Relaxed structures: MgZn3Se2Te2

In MgZn3Se2Te2, a fraction x of the Se atoms was replaced by S. Every composition used one cell of 16 atoms with 4 of these sites, and the atoms and the lattice relaxed.

MgZn3Se2Te2 (Pmm2), relaxed in HSE06 (VASP):
{"group": "Pmm2", "cell": {"a": 4.226, "b": 4.245, "c": 11.977}, "sites": [["Mg", "1a", 0, 0, 0.7285], ["Se", "1b", 0, 0.5, 0.6064], ["Se", "1c", 0.5, 0, 0.3822], ["Te", "1b", 0, 0.5, 0.1384], ["Te", "1c", 0.5, 0, 0.8759], ["Zn", "1a", 0, 0, 0.2687], ["Zn", "1d", 0.5, 0.5, 0.0064], ["Zn", "1d", 0.5, 0.5, 0.4933]]}

MgZn3Se2Te2 (Pmm2), relaxed in r2SCAN (VASP):
{"group": "Pmm2", "cell": {"a": 4.214, "b": 4.231, "c": 11.916}, "sites": [["Mg", "1a", 0, 0, 0.728], ["Se", "1b", 0, 0.5, 0.6053], ["Se", "1c", 0.5, 0, 0.3822], ["Te", "1b", 0, 0.5, 0.139], ["Te", "1c", 0.5, 0, 0.8766], ["Zn", "1a", 0, 0, 0.2692], ["Zn", "1d", 0.5, 0.5, 0.007], ["Zn", "1d", 0.5, 0.5, 0.4927]]}

MgZn3Se2Te2 (Pmm2), relaxed in optPBE-vdW (VASP):
{"group": "Pmm2", "cell": {"a": 4.28, "b": 4.293, "c": 12.083}, "sites": [["Mg", "1a", 0, 0, 0.7287], ["Se", "1b", 0, 0.5, 0.6075], ["Se", "1c", 0.5, 0, 0.3823], ["Te", "1b", 0, 0.5, 0.1381], ["Te", "1c", 0.5, 0, 0.8751], ["Zn", "1a", 0, 0, 0.2684], ["Zn", "1d", 0.5, 0.5, 0.006], ["Zn", "1d", 0.5, 0.5, 0.4939]]}

Mg2Zn6Se3STe4 (Fmm2), relaxed in PBEsol (GPAW):
{"group": "Fmm2", "cell": {"a": 8.317, "b": 8.359, "c": 23.575}, "sites": [["Mg", "8d", 0.2463, 0, 0.3865], ["S", "4a", 0, 0, 0.059], ["Se", "4a", 0, 0, 0.5597], ["Se", "8b", 0.25, 0.25, 0.4498], ["Te", "4a", 0, 0, 0.3091], ["Te", "4a", 0, 0, 0.8119], ["Te", "8b", 0.25, 0.25, 0.1788], ["Zn", "8c", 0, 0.243, 0.0066], ["Zn", "8c", 0, 0.2464, 0.7451], ["Zn", "8d", 0.2412, 0, 0.1134]]}

Mg2Zn6Se3STe4 (Fmm2), relaxed in r2SCAN (VASP):
{"group": "Fmm2", "cell": {"a": 8.384, "b": 8.413, "c": 23.667}, "sites": [["Mg", "8d", 0.2466, 0, 0.3869], ["S", "4a", 0, 0, 0.0585], ["Se", "4a", 0, 0, 0.5593], ["Se", "8b", 0.25, 0.25, 0.4491], ["Te", "4a", 0, 0, 0.3104], ["Te", "4a", 0, 0, 0.813], ["Te", "8b", 0.25, 0.25, 0.1789], ["Zn", "8c", 0, 0.2435, 0.006], ["Zn", "8c", 0, 0.2463, 0.7456], ["Zn", "8d", 0.2412, 0, 0.113]]}

Mg2Zn6Se3STe4 (Fmm2), relaxed in optPBE-vdW (VASP):
{"group": "Fmm2", "cell": {"a": 8.509, "b": 8.534, "c": 24.0}, "sites": [["Mg", "8d", 0.2468, 0, 0.3865], ["S", "4a", 0, 0, 0.0585], ["Se", "4a", 0, 0, 0.5591], ["Se", "8b", 0.25, 0.25, 0.448], ["Te", "4a", 0, 0, 0.3111], ["Te", "4a", 0, 0, 0.8136], ["Te", "8b", 0.25, 0.25, 0.1793], ["Zn", "8c", 0, 0.2432, 0.0055], ["Zn", "8c", 0, 0.2467, 0.7461], ["Zn", "8d", 0.2412, 0, 0.1134]]}

MgZn3SeSTe2 (C2), relaxed in PBEsol (GPAW):
{"group": "C2", "cell": {"a": 8.268, "b": 23.352, "c": 5.868, "beta": 134.76}, "sites": [["Mg", "4c", 0.2441, 0.3893, 0.9807], ["S", "2a", 0, 0.5571, 0], ["S", "2b", 0, 0.4505, 0.5], ["Se", "2a", 0, 0.0579, 0], ["Se", "2b", 0, 0.9487, 0.5], ["Te", "2a", 0, 0.3136, 0], ["Te", "2a", 0, 0.8108, 0], ["Te", "2b", 0, 0.1797, 0.5], ["Te", "2b", 0, 0.6777, 0.5], ["Zn", "4c", 0.2374, 0.5041, 0.4867], ["Zn", "4c", 0.2435, 0.6124, 0.0049], ["Zn", "4c", 0.2492, 0.2461, 0.4928]]}

MgZn3SeSTe2 (C2), relaxed in r2SCAN (VASP):
{"group": "C2", "cell": {"a": 8.336, "b": 23.454, "c": 5.91, "beta": 134.82}, "sites": [["Mg", "4c", 0.2442, 0.3895, 0.9821], ["S", "2a", 0, 0.5568, 0], ["S", "2b", 0, 0.4496, 0.5], ["Se", "2a", 0, 0.0574, 0], ["Se", "2b", 0, 0.9482, 0.5], ["Te", "2a", 0, 0.3144, 0], ["Te", "2a", 0, 0.812, 0], ["Te", "2b", 0, 0.1797, 0.5], ["Te", "2b", 0, 0.6779, 0.5], ["Zn", "4c", 0.2371, 0.5037, 0.4867], ["Zn", "4c", 0.2438, 0.6122, 0.0047], ["Zn", "4c", 0.2493, 0.2465, 0.4936]]}

MgZn3SeSTe2 (C2), relaxed in optPBE-vdW (VASP):
{"group": "C2", "cell": {"a": 8.459, "b": 23.779, "c": 5.994, "beta": 134.86}, "sites": [["Mg", "4c", 0.2437, 0.8893, 0.9808], ["S", "2a", 0, 0.0565, 0], ["S", "2b", 0, 0.9486, 0.5], ["Se", "2a", 0, 0.5574, 0], ["Se", "2b", 0, 0.4471, 0.5], ["Te", "2a", 0, 0.3129, 0], ["Te", "2a", 0, 0.8154, 0], ["Te", "2b", 0, 0.1782, 0.5], ["Te", "2b", 0, 0.6802, 0.5], ["Zn", "4c", 0.2377, 0.0031, 0.4872], ["Zn", "4c", 0.2434, 0.1125, 0.0052], ["Zn", "4c", 0.2495, 0.7471, 0.4932]]}

Mg2Zn6SeS3Te4 (Fmm2), relaxed in PBEsol (GPAW):
{"group": "Fmm2", "cell": {"a": 8.222, "b": 8.286, "c": 23.199}, "sites": [["Mg", "8c", 0, 0.2401, 0.3902], ["S", "4a", 0, 0, 0.4523], ["S", "8b", 0.25, 0.25, 0.0574], ["Se", "4a", 0, 0, 0.9503], ["Te", "4a", 0, 0, 0.1781], ["Te", "4a", 0, 0, 0.6761], ["Te", "8b", 0.25, 0.25, 0.3122], ["Zn", "8c", 0, 0.2476, 0.11], ["Zn", "8d", 0.2443, 0, 0.5065], ["Zn", "8d", 0.2472, 0, 0.7452]]}

Mg2Zn6SeS3Te4 (Fmm2), relaxed in r2SCAN (VASP):
{"group": "Fmm2", "cell": {"a": 8.293, "b": 8.342, "c": 23.277}, "sites": [["Mg", "8c", 0, 0.2406, 0.3905], ["S", "4a", 0, 0, 0.4515], ["S", "8b", 0.25, 0.25, 0.0569], ["Se", "4a", 0, 0, 0.9498], ["Te", "4a", 0, 0, 0.1784], ["Te", "4a", 0, 0, 0.6761], ["Te", "8b", 0.25, 0.25, 0.3133], ["Zn", "8c", 0, 0.2468, 0.1097], ["Zn", "8d", 0.2444, 0, 0.5059], ["Zn", "8d", 0.2465, 0, 0.7457]]}

Mg2Zn6SeS3Te4 (Fmm2), relaxed in optPBE-vdW (VASP):
{"group": "Fmm2", "cell": {"a": 8.408, "b": 8.449, "c": 23.621}, "sites": [["Mg", "8c", 0, 0.2402, 0.3902], ["S", "4a", 0, 0, 0.4504], ["S", "8b", 0.25, 0.25, 0.0568], ["Se", "4a", 0, 0, 0.9487], ["Te", "4a", 0, 0, 0.1786], ["Te", "4a", 0, 0, 0.6766], ["Te", "8b", 0.25, 0.25, 0.3141], ["Zn", "8c", 0, 0.2474, 0.11], ["Zn", "8d", 0.2444, 0, 0.5054], ["Zn", "8d", 0.247, 0, 0.7463]]}

MgZn3S2Te2 (Pmm2), relaxed in HSE06 (VASP):
{"group": "Pmm2", "cell": {"a": 4.134, "b": 4.167, "c": 11.612}, "sites": [["Mg", "1a", 0, 0, 0.7142], ["S", "1b", 0, 0.5, 0.6001], ["S", "1c", 0.5, 0, 0.3898], ["Te", "1b", 0, 0.5, 0.1451], ["Te", "1c", 0.5, 0, 0.8695], ["Zn", "1a", 0, 0, 0.2818], ["Zn", "1d", 0.5, 0.5, 0.006], ["Zn", "1d", 0.5, 0.5, 0.4934]]}

MgZn3S2Te2 (Pmm2), relaxed in PBEsol (GPAW):
{"group": "Pmm2", "cell": {"a": 4.089, "b": 4.13, "c": 11.486}, "sites": [["Mg", "1c", 0.5, 0, 0.7138], ["S", "1a", 0, 0, 0.3891], ["S", "1d", 0.5, 0.5, 0.5974], ["Te", "1a", 0, 0, 0.8723], ["Te", "1d", 0.5, 0.5, 0.1461], ["Zn", "1b", 0, 0.5, 0.0076], ["Zn", "1b", 0, 0.5, 0.4918], ["Zn", "1c", 0.5, 0, 0.282]]}

MgZn3S2Te2 (Pmm2), relaxed in r2SCAN (VASP):
{"group": "Pmm2", "cell": {"a": 4.122, "b": 4.157, "c": 11.536}, "sites": [["Mg", "1a", 0, 0, 0.7136], ["S", "1b", 0, 0.5, 0.599], ["S", "1c", 0.5, 0, 0.3901], ["Te", "1b", 0, 0.5, 0.1456], ["Te", "1c", 0.5, 0, 0.8701], ["Zn", "1a", 0, 0, 0.2822], ["Zn", "1d", 0.5, 0.5, 0.0063], ["Zn", "1d", 0.5, 0.5, 0.4931]]}

MgZn3S2Te2 (Pmm2), relaxed in optPBE-vdW (VASP):
{"group": "Pmm2", "cell": {"a": 4.182, "b": 4.207, "c": 11.703}, "sites": [["Mg", "1a", 0, 0, 0.7138], ["S", "1b", 0, 0.5, 0.6009], ["S", "1c", 0.5, 0, 0.3903], ["Te", "1b", 0, 0.5, 0.1451], ["Te", "1c", 0.5, 0, 0.8684], ["Zn", "1a", 0, 0, 0.282], ["Zn", "1d", 0.5, 0.5, 0.0055], ["Zn", "1d", 0.5, 0.5, 0.494]]}
